Relaxed structures: Ag5Al2

In Ag5Al2, every Al atom was replaced by Si, Zn, Ga or In. Each began in the structure of Ag5Al2, and the atoms and the lattice relaxed within its symmetry.

Ag5Al2 (P-1), relaxed in r2SCAN (VASP):
{"group": "P-1", "cell": {"a": 4.87, "b": 4.977, "c": 5.048, "alpha": 99.89, "beta": 97.42, "gamma": 101.96}, "sites": [["Ag", "1a", 0, 0, 0], ["Ag", "2i", 0.152, 0.2877, 0.5586], ["Ag", "2i", 0.2933, 0.5935, 0.1428], ["Al", "2i", 0.4188, 0.852, 0.7147]]}

Ag5In2 (P-1), relaxed in r2SCAN (VASP):
{"group": "P-1", "cell": {"a": 5.088, "b": 5.16, "c": 5.226, "alpha": 99.17, "beta": 99.22, "gamma": 100.06}, "sites": [["Ag", "1a", 0, 0, 0], ["Ag", "2i", 0.1426, 0.2813, 0.5719], ["Ag", "2i", 0.2792, 0.5678, 0.1399], ["In", "2i", 0.4194, 0.8412, 0.7122]]}

Ag5In2 (P-1), held on the lattice of Ag5Al2, relaxed in PBEsol (VASP):
{"group": "P-1", "cell": {"a": 4.829, "b": 4.926, "c": 5.013, "alpha": 100.03, "beta": 97.51, "gamma": 101.72}, "sites": [["Ag", "1a", 0, 0, 0], ["Ag", "2i", 0.1428, 0.2818, 0.5723], ["Ag", "2i", 0.2817, 0.5708, 0.1414], ["In", "2i", 0.4215, 0.8437, 0.7127]]}
